Crystal record: MnFe2Ni5 (C222)

The starting structure is that of Ni3Fe (I4/mmm), with 1/6 of the Ni replaced by Mn in one ordered arrangement.

Method
PBEsol: plane-wave DFT (VASP), gave the structure
MACE-MPA-0: machine-learned potential, relaxed for itself
LDA: plane-wave DFT (our DFT code), at the PBEsol geometry

Computing times, on virtual CPUs of a shared Intel Xeon (Granite Rapids) server
Method | k-points | One run
PBEsol (VASP) | 10×10×8 | not given
LDA (our DFT code) | 10×10×8 | 4 min on 2 CPUs
MACE-MPA-0 | n/a | under 1 s on 1 CPU
One run is the wall time to compute the 8-atom cell from scratch, at fixed geometry with those k-points, plus any analysis of its bands, orbitals and charges, which differs between methods.

The formation energy's elemental references include antiferromagnetic fcc Mn. The density of states is a broadened average over interpolated bands, and can be 20% or more from the value at the Fermi level itself. Bulk MnFe2Ni5 was computed with parallel spins. At its relaxed geometry under PBEsol, one antiparallel start ends within 15 meV per magnetic atom, so the true order is left open. The k-mesh alone can make changes of about 3% in the density of states, so its trend here is hardly resolved.

Properties
Property | Method and value
Formation energy (eV/atom) | PBEsol gives −0.006, MACE-MPA-0 gives −0.041
Spin moment per atom (μB) | PBEsol gives 1.42, LDA gives 1.37
Volume per atom (Å³) | PBEsol gives 10.85, MACE-MPA-0 gives 11.46
Bulk modulus (GPa) | MACE-MPA-0 gives 170
Density of states at E_F (states/eV per atom) | PBEsol gives 0.94, LDA gives 1.10

It has no band gap in PBEsol, and the states at the Fermi level are mainly Ni d and Fe d.

Stability
At 0 K, MACE-MPA-0 finds no imaginary vibration in a supercell of 64 atoms.

Structure
{"space_group": "C222 (No. 21)", "abc_angstrom": [4.922, 7.122, 4.954], "angles": [90, 90, 90], "sites": [["Mn", "2c", 0, 0.5, 0.5], ["Fe", "4k", 0.25, 0.75, 0.2298], ["Ni", "4k", 0.25, 0.25, 0.2623], ["Ni", "2a", 0, 0, 0], ["Ni", "2b", 0, 0.5, 0], ["Ni", "2d", 0, 0, 0.5]]}